Relaxed structures: CdCN2

The amount of Ge in CdCN2 was varied, by putting it in place of one N atom in cells of 52, 32 and 16 atoms. In each cell the atoms and the lattice relaxed.

Ge substituting for N in CdCN2 (R-3m), 3.85% Ge, spin-polarized, relaxed in r2SCAN (our DFT code):
{"group": "R3", "cell": {"a": 12.99, "c": 14.694}, "sites": [["C", "3a", 0, 0, 0.3219], ["C", "9b", 0.0224, 0.5896, 0.0126], ["C", "9b", 0.0532, 0.1897, 0.6861], ["C", "9b", 0.1, 0.3604, 0.0106], ["C", "9b", 0.1792, 0.1313, 0.0122], ["Cd", "3a", 0, 0, 0.845], ["Cd", "9b", 0.0256, 0.5853, 0.5138], ["Cd", "9b", 0.0499, 0.1833, 0.1695], ["Cd", "9b", 0.1054, 0.3605, 0.5137], ["Cd", "9b", 0.1916, 0.7236, 0.1858], ["Ge", "3a", 0, 0, 0.4475], ["N", "3a", 0, 0, 0.2412], ["N", "9b", 0.0149, 0.5873, 0.0955], ["N", "9b", 0.0316, 0.5931, 0.9287], ["N", "9b", 0.0486, 0.179, 0.77], ["N", "9b", 0.0573, 0.1982, 0.6034], ["N", "9b", 0.0935, 0.3545, 0.0941], ["N", "9b", 0.1061, 0.366, 0.9273], ["N", "9b", 0.1777, 0.1304, 0.9288], ["N", "9b", 0.1802, 0.1318, 0.0961]]}

Ge substituting for N in CdCN2 (R-3m), 3.85% Ge, spin-polarized, relaxed in PBEsol (our DFT code):
{"group": "R3", "cell": {"a": 12.934, "c": 14.632}, "sites": [["C", "3a", 0, 0, 0.9043], ["C", "9b", 0.0271, 0.4336, 0.5538], ["C", "9b", 0.0469, 0.8689, 0.2184], ["C", "9b", 0.099, 0.7437, 0.5521], ["C", "9b", 0.1918, 0.0534, 0.5447], ["Cd", "3a", 0, 0, 0.3868], ["Cd", "9b", 0.0279, 0.4392, 0.0507], ["Cd", "9b", 0.0584, 0.8565, 0.714], ["Cd", "9b", 0.1076, 0.7485, 0.0508], ["Cd", "9b", 0.182, 0.0491, 0.0606], ["Ge", "3a", 0, 0, 0.7771], ["N", "3a", 0, 0, 0.9858], ["N", "9b", 0.0202, 0.4264, 0.4696], ["N", "9b", 0.0334, 0.4403, 0.6379], ["N", "9b", 0.0463, 0.8693, 0.3025], ["N", "9b", 0.0475, 0.8688, 0.1336], ["N", "9b", 0.0938, 0.7463, 0.4685], ["N", "9b", 0.1048, 0.7396, 0.6368], ["N", "9b", 0.1792, 0.0483, 0.46], ["N", "9b", 0.1897, 0.465, 0.2946]]}

Ge substituting for N in CdCN2 (R-3m), 3.85% Ge, spin-polarized, relaxed in r2SCAN+rVV10 (our DFT code):
{"group": "R3", "cell": {"a": 12.879, "c": 14.704}, "sites": [["C", "3a", 0, 0, 0.9116], ["C", "9b", 0.0271, 0.433, 0.5533], ["C", "9b", 0.0486, 0.8685, 0.2188], ["C", "9b", 0.0999, 0.7434, 0.5508], ["C", "9b", 0.1877, 0.0527, 0.5449], ["Cd", "3a", 0, 0, 0.385], ["Cd", "9b", 0.0264, 0.4385, 0.0504], ["Cd", "9b", 0.0566, 0.8595, 0.7099], ["Cd", "9b", 0.1068, 0.7479, 0.05], ["Cd", "9b", 0.1838, 0.0504, 0.0614], ["Ge", "3a", 0, 0, 0.7871], ["N", "3a", 0, 0, 0.9924], ["N", "9b", 0.0218, 0.4271, 0.4698], ["N", "9b", 0.032, 0.4386, 0.6366], ["N", "9b", 0.0481, 0.8698, 0.3021], ["N", "9b", 0.0489, 0.8676, 0.135], ["N", "9b", 0.0946, 0.7458, 0.4679], ["N", "9b", 0.1056, 0.74, 0.6346], ["N", "9b", 0.1787, 0.0486, 0.4612], ["N", "9b", 0.1947, 0.4718, 0.2945]]}

Ge substituting for N in CdCN2 (R-3m), 3.85% Ge, spin-polarized, relaxed in HSE06 (our DFT code) (doubtful: the run may have ended in a false, metastable or unconverged electronic or spin state):
{"group": "R3", "cell": {"a": 13.141, "c": 14.625}, "sites": [["C", "3a", 0, 0, 0.3305], ["C", "9b", 0.0224, 0.5906, 0.0115], ["C", "9b", 0.0515, 0.1946, 0.6871], ["C", "9b", 0.1019, 0.3615, 0.0093], ["C", "9b", 0.1764, 0.1311, 0.0125], ["Cd", "3a", 0, 0, 0.8416], ["Cd", "9b", 0.0258, 0.5845, 0.5127], ["Cd", "9b", 0.048, 0.1817, 0.1685], ["Cd", "9b", 0.1072, 0.3627, 0.513], ["Cd", "9b", 0.1897, 0.7293, 0.1809], ["Ge", "3a", 0, 0, 0.4603], ["N", "3a", 0, 0, 0.2504], ["N", "9b", 0.0149, 0.5885, 0.0945], ["N", "9b", 0.0319, 0.594, 0.9275], ["N", "9b", 0.048, 0.1799, 0.7712], ["N", "9b", 0.0544, 0.207, 0.6053], ["N", "9b", 0.0933, 0.3532, 0.0928], ["N", "9b", 0.1097, 0.3692, 0.9261], ["N", "9b", 0.1762, 0.1315, 0.9293], ["N", "9b", 0.1765, 0.1306, 0.0968]]}

Ge substituting for N in CdCN2 (R-3m), 6.25% Ge, spin-polarized, relaxed in r2SCAN (our DFT code):
{"group": "R3", "cell": {"a": 7.26, "c": 29.584}, "sites": [["C", "3a", 0, 0, 0.2633], ["C", "3a", 0, 0, 0.7497], ["C", "9b", 0.0086, 0.5044, 0.2492], ["C", "9b", 0.1702, 0.3404, 0.0795], ["Cd", "3a", 0, 0, 0.4981], ["Cd", "3a", 0, 0, 0.9977], ["Cd", "9b", 0.0218, 0.5107, 0.4968], ["Cd", "9b", 0.1717, 0.3435, 0.3345], ["Ge", "3a", 0, 0, 0.2019], ["N", "3a", 0, 0, 0.3034], ["N", "3a", 0, 0, 0.7086], ["N", "3a", 0, 0, 0.7914], ["N", "9b", 0.005, 0.5024, 0.7043], ["N", "9b", 0.0074, 0.5037, 0.291], ["N", "9b", 0.0079, 0.5042, 0.2077], ["N", "9b", 0.1758, 0.3517, 0.1207]]}

Ge substituting for N in CdCN2 (R-3m), 6.25% Ge, spin-polarized, relaxed in PBEsol (our DFT code) (doubtful):
{"group": "R3", "cell": {"a": 7.218, "c": 29.473}, "sites": [["C", "3a", 0, 0, 0.2624], ["C", "3a", 0, 0, 0.7496], ["C", "9b", 0.0092, 0.5046, 0.2494], ["C", "9b", 0.1706, 0.8292, 0.0796], ["Cd", "3a", 0, 0, 0.4981], ["Cd", "3a", 0, 0, 0.9982], ["Cd", "9b", 0.0237, 0.5119, 0.497], ["Cd", "9b", 0.1712, 0.3424, 0.3343], ["Ge", "3a", 0, 0, 0.2005], ["N", "3a", 0, 0, 0.303], ["N", "3a", 0, 0, 0.7081], ["N", "3a", 0, 0, 0.7917], ["N", "9b", 0.0043, 0.5023, 0.704], ["N", "9b", 0.0074, 0.5036, 0.2915], ["N", "9b", 0.0088, 0.5044, 0.2076], ["N", "9b", 0.1763, 0.8236, 0.1211]]}

Ge substituting for N in CdCN2 (R-3m), 6.25% Ge, spin-polarized, relaxed in r2SCAN+rVV10 (our DFT code):
{"group": "R3", "cell": {"a": 7.198, "c": 29.593}, "sites": [["C", "3a", 0, 0, 0.2643], ["C", "3a", 0, 0, 0.7493], ["C", "9b", 0.0079, 0.5039, 0.2489], ["C", "9b", 0.1691, 0.3382, 0.0797], ["Cd", "3a", 0, 0, 0.4982], ["Cd", "3a", 0, 0, 0.997], ["Cd", "9b", 0.02, 0.5099, 0.4964], ["Cd", "9b", 0.1718, 0.828, 0.3344], ["Ge", "3a", 0, 0, 0.2033], ["N", "3a", 0, 0, 0.3045], ["N", "3a", 0, 0, 0.7082], ["N", "3a", 0, 0, 0.791], ["N", "9b", 0.0066, 0.5031, 0.7046], ["N", "9b", 0.0067, 0.5034, 0.2907], ["N", "9b", 0.0071, 0.5035, 0.2074], ["N", "9b", 0.1745, 0.8254, 0.121]]}

Ge substituting for N in CdCN2 (R-3m), 12.5% Ge, relaxed in r2SCAN (our DFT code):
{"group": "R3", "cell": {"a": 7.552, "c": 14.901}, "sites": [["C", "3a", 0, 0, 0.0229], ["C", "9b", 0.0094, 0.4959, 0.9954], ["Cd", "3a", 0, 0, 0.4975], ["Cd", "9b", 0.1569, 0.3574, 0.8415], ["Ge", "3a", 0, 0, 0.8997], ["N", "3a", 0, 0, 0.1032], ["N", "9b", 0.0272, 0.4835, 0.0759], ["N", "9b", 0.1575, 0.8168, 0.2459]]}

Ge substituting for N in CdCN2 (R-3m), 12.5% Ge, relaxed in PBEsol (our DFT code):
{"group": "R3", "cell": {"a": 7.533, "c": 14.789}, "sites": [["C", "3a", 0, 0, 0.0198], ["C", "9b", 0.0121, 0.4955, 0.9963], ["Cd", "3a", 0, 0, 0.499], ["Cd", "9b", 0.1544, 0.3612, 0.8418], ["Ge", "3a", 0, 0, 0.8948], ["N", "3a", 0, 0, 0.1013], ["N", "9b", 0.0324, 0.4793, 0.0772], ["N", "9b", 0.1541, 0.8137, 0.2461]]}

Ge substituting for N in CdCN2 (R-3m), 12.5% Ge, relaxed in LDA (VASP):
{"group": "R3", "cell": {"a": 7.404, "c": 14.762}, "sites": [["C", "3a", 0, 0, 0.5218], ["C", "9b", 0.0094, 0.4954, 0.4973], ["Cd", "3a", 0, 0, 0.9999], ["Cd", "9b", 0.1561, 0.3602, 0.3413], ["Ge", "3a", 0, 0, 0.3973], ["N", "3a", 0, 0, 0.6034], ["N", "9b", 0.029, 0.4806, 0.5785], ["N", "9b", 0.1553, 0.8135, 0.7473]]}
